Nb2Mo4Co7 (R3m)

The starting structure is that of Mo6Co7 (R-3m), with 1/3 of the Mo replaced by Nb in one ordered arrangement.

Method
Structure relaxed by PBEsol in a DFT program. Relaxed separately: the machine-learned potential PET-OMat-S and r2SCAN.

Computing times, on virtual CPUs of a shared Intel Xeon (Granite Rapids) server
Method | k-points | Work | Runs | Total CPU time
r2SCAN | 8×8×8 | 2 cells of 13 atoms, relaxed | 17 | 4.8 h
PET-OMat-S | n/a | 2 cells of 13 atoms, relaxed, some with phonons and elastic constants | 106 | 0.8 min
This crystal was computed as one of a series. A total includes any relaxation, mostly from another method's geometry, and further runs for band edges, spin states, other properties or references, whose cells and meshes can differ.

The density of states is a broadened average over interpolated bands, and can be 20% or more from the value at the Fermi level itself. Bulk Nb2Mo4Co7 was computed with parallel spins. At its relaxed geometry under PBEsol, one antiparallel start ends within 15 meV per magnetic atom, so the true order is left open.

Structure
The crystal is trigonal, R3m (No. 160, hexagonal axes), with a = 4.730 Å, c = 25.309 Å. Its sites are Co 9b (0.3314, 0.1657, 0.2570), 9b (0.3319, 0.1659, 0.0766), 3a (0, 0, 0.0002); Nb 3a (0, 0, 0.8342), 3a (0, 0, 0.6526); Mo 3a (0, 0, 0.4510), 3a (0, 0, 0.5483), 3a (0, 0, 0.1654), 3a (0, 0, 0.3477).

Stability
At 0 K, PET-OMat-S finds no imaginary vibration in a supercell of 52 atoms.

Properties
Property | Method and value
Formation energy (eV/atom) | PBEsol gives −0.128, PET-OMat-S gives −0.081
Bulk modulus (GPa) | PET-OMat-S gives 212
Density of states within 0.4 eV of E_F (states/eV per atom) | PBEsol gives 1.22, r2SCAN gives 1.01